Relaxed structures: PbSiBi2

In PbSiBi2, every Bi atom was replaced by P or As. Each began in the structure of PbSiBi2, and the atoms and the lattice relaxed within its symmetry.

PbSiBi2 (R3m), unstable to distortion according to a learned potential, relaxed in PBEsol (VASP):
{"group": "R3m", "cell": {"a": 4.888, "c": 19.603}, "sites": [["Bi", "3a", 0, 0, 0.163], ["Bi", "3a", 0, 0, 0.6109], ["Pb", "3a", 0, 0, 0.0061], ["Si", "3a", 0, 0, 0.47]]}

PbSiAs2 (R3m), unstable to distortion according to a learned potential, relaxed in PBEsol (VASP):
{"group": "R3m", "cell": {"a": 4.434, "c": 18.885}, "sites": [["As", "3a", 0, 0, 0.1522], ["As", "3a", 0, 0, 0.6112], ["Pb", "3a", 0, 0, 0.0022], ["Si", "3a", 0, 0, 0.4844]]}
